Relaxed structures: Hf3Zn2In

In Hf3Zn2In, every In atom was replaced by Ga or Sn. Each began in the structure of Hf3Zn2In, and the atoms and the lattice relaxed within its symmetry.

Hf3Zn2In (P4/mmm), relaxed in LDA (VASP):
{"group": "P4/mmm", "cell": {"a": 2.977, "c": 12.078}, "sites": [["Hf", "1a", 0, 0, 0], ["Hf", "2g", 0, 0, 0.3101], ["In", "1d", 0.5, 0.5, 0.5], ["Zn", "2h", 0.5, 0.5, 0.1571]]}

Hf3Zn2In (P4/mmm), relaxed in r2SCAN-L (VASP):
{"group": "P4/mmm", "cell": {"a": 3.05, "c": 12.259}, "sites": [["Hf", "1a", 0, 0, 0], ["Hf", "2g", 0, 0, 0.31], ["In", "1d", 0.5, 0.5, 0.5], ["Zn", "2h", 0.5, 0.5, 0.1569]]}

Hf3Zn2In (P4/mmm), relaxed in LAK (VASP):
{"group": "P4/mmm", "cell": {"a": 3.102, "c": 12.368}, "sites": [["Hf", "1a", 0, 0, 0], ["Hf", "2g", 0, 0, 0.3097], ["In", "1d", 0.5, 0.5, 0.5], ["Zn", "2h", 0.5, 0.5, 0.1567]]}

Hf3Zn2In (P4/mmm), relaxed in optB88-vdW (CP2K):
{"group": "P4/mmm", "cell": {"a": 3.059, "c": 12.406}, "sites": [["Hf", "1a", 0, 0, 0], ["Hf", "2g", 0, 0, 0.3108], ["In", "1d", 0.5, 0.5, 0.5], ["Zn", "2h", 0.5, 0.5, 0.1576]]}

Hf3Zn2Ga (P4/mmm), relaxed in PBEsol (our DFT code):
{"group": "P4/mmm", "cell": {"a": 3.003, "c": 11.575}, "sites": [["Ga", "1d", 0.5, 0.5, 0.5], ["Hf", "1a", 0, 0, 0], ["Hf", "2g", 0, 0, 0.3316], ["Zn", "2h", 0.5, 0.5, 0.1649]]}

Hf3Zn2Ga (P4/mmm), relaxed in LAK (VASP):
{"group": "P4/mmm", "cell": {"a": 3.14, "c": 11.298}, "sites": [["Ga", "1d", 0.5, 0.5, 0.5], ["Hf", "1a", 0, 0, 0], ["Hf", "2g", 0, 0, 0.3311], ["Zn", "2h", 0.5, 0.5, 0.1636]]}

Hf3Zn2Ga (P4/mmm), relaxed in HSE06 (our DFT code):
{"group": "P4/mmm", "cell": {"a": 3.099, "c": 11.335}, "sites": [["Ga", "1d", 0.5, 0.5, 0.5], ["Hf", "1a", 0, 0, 0], ["Hf", "2g", 0, 0, 0.3313], ["Zn", "2h", 0.5, 0.5, 0.1639]]}

Hf3Zn2Sn (P4/mmm), relaxed in PBEsol (our DFT code):
{"group": "P4/mmm", "cell": {"a": 3.054, "c": 11.959}, "sites": [["Hf", "1a", 0, 0, 0], ["Hf", "2g", 0, 0, 0.3092], ["Sn", "1d", 0.5, 0.5, 0.5], ["Zn", "2h", 0.5, 0.5, 0.1564]]}

Hf3Zn2Sn (P4/mmm), relaxed in LDA (VASP):
{"group": "P4/mmm", "cell": {"a": 3.023, "c": 11.827}, "sites": [["Hf", "1a", 0, 0, 0], ["Hf", "2g", 0, 0, 0.3088], ["Sn", "1d", 0.5, 0.5, 0.5], ["Zn", "2h", 0.5, 0.5, 0.1563]]}

Hf3Zn2Sn (P4/mmm), relaxed in r2SCAN-L (VASP):
{"group": "P4/mmm", "cell": {"a": 3.082, "c": 12.052}, "sites": [["Hf", "1a", 0, 0, 0], ["Hf", "2g", 0, 0, 0.3086], ["Sn", "1d", 0.5, 0.5, 0.5], ["Zn", "2h", 0.5, 0.5, 0.1557]]}

Hf3Zn2Sn (P4/mmm), relaxed in LAK (VASP):
{"group": "P4/mmm", "cell": {"a": 3.121, "c": 12.208}, "sites": [["Hf", "1a", 0, 0, 0], ["Hf", "2g", 0, 0, 0.3088], ["Sn", "1d", 0.5, 0.5, 0.5], ["Zn", "2h", 0.5, 0.5, 0.1557]]}

Hf3Zn2Sn (P4/mmm), relaxed in HSE06 (our DFT code):
{"group": "P4/mmm", "cell": {"a": 3.09, "c": 12.176}, "sites": [["Hf", "1a", 0, 0, 0], ["Hf", "2g", 0, 0, 0.3101], ["Sn", "1d", 0.5, 0.5, 0.5], ["Zn", "2h", 0.5, 0.5, 0.1566]]}

Hf3Zn2Sn (P4/mmm), relaxed in optB88-vdW (CP2K):
{"group": "P4/mmm", "cell": {"a": 3.107, "c": 12.202}, "sites": [["Hf", "1a", 0, 0, 0], ["Hf", "2g", 0, 0, 0.3062], ["Sn", "1d", 0.5, 0.5, 0.5], ["Zn", "2h", 0.5, 0.5, 0.1552]]}
